Relaxed structures: TiFe4Zn

In TiFe4Zn, one Zn atom in 4 was replaced by Mg, Ga or Ag. All runs used one cell of 24 atoms, in which the atoms and the lattice relaxed.

Mg substituting for Zn in TiFe4Zn (F-43m), 1 in 4, spin-polarized, relaxed in r2SCAN (doubtful):
{"group": "P-43m", "cell": {"a": 6.794}, "sites": [["Fe", "4e", 0.1244, 0.1244, 0.1244], ["Fe", "12i", 0.1233, 0.374, 0.374], ["Mg", "1b", 0.5, 0.5, 0.5], ["Ti", "4e", 0.2476, 0.2476, 0.7524], ["Zn", "3d", 0, 0, 0.5]]}

Mg substituting for Zn in TiFe4Zn (F-43m), 1 in 4, spin-polarized, relaxed in PBEsol (doubtful):
{"group": "P-43m", "cell": {"a": 6.608}, "sites": [["Fe", "4e", 0.1257, 0.1257, 0.1257], ["Fe", "12i", 0.1237, 0.3733, 0.3733], ["Mg", "1b", 0.5, 0.5, 0.5], ["Ti", "4e", 0.2472, 0.2472, 0.7528], ["Zn", "3d", 0, 0, 0.5]]}

Ga substituting for Zn in TiFe4Zn (F-43m), 1 in 4, spin-polarized, relaxed in r2SCAN (doubtful):
{"group": "P-43m", "cell": {"a": 6.743}, "sites": [["Fe", "4e", 0.1251, 0.1251, 0.1251], ["Fe", "12i", 0.1258, 0.3747, 0.3747], ["Ga", "1b", 0.5, 0.5, 0.5], ["Ti", "4e", 0.2497, 0.2497, 0.7503], ["Zn", "3d", 0, 0, 0.5]]}

Ga substituting for Zn in TiFe4Zn (F-43m), 1 in 4, spin-polarized, relaxed in PBEsol (doubtful):
{"group": "P-43m", "cell": {"a": 6.589}, "sites": [["Fe", "4e", 0.1257, 0.1257, 0.1257], ["Fe", "12i", 0.1258, 0.3743, 0.3743], ["Ga", "1b", 0.5, 0.5, 0.5], ["Ti", "4e", 0.2492, 0.2492, 0.7508], ["Zn", "3d", 0, 0, 0.5]]}

Ag substituting for Zn in TiFe4Zn (F-43m), 1 in 4, spin-polarized, relaxed in r2SCAN (doubtful):
{"group": "P-43m", "cell": {"a": 6.796}, "sites": [["Ag", "1b", 0.5, 0.5, 0.5], ["Fe", "4e", 0.1255, 0.1255, 0.1255], ["Fe", "12i", 0.1202, 0.3733, 0.3733], ["Ti", "4e", 0.2478, 0.2478, 0.7522], ["Zn", "3d", 0, 0, 0.5]]}

Ag substituting for Zn in TiFe4Zn (F-43m), 1 in 4, spin-polarized, relaxed in PBEsol (doubtful):
{"group": "P-43m", "cell": {"a": 6.608}, "sites": [["Ag", "1b", 0.5, 0.5, 0.5], ["Fe", "4e", 0.1257, 0.1257, 0.1257], ["Fe", "12i", 0.1226, 0.3725, 0.3725], ["Ti", "4e", 0.2484, 0.2484, 0.7516], ["Zn", "3d", 0, 0, 0.5]]}
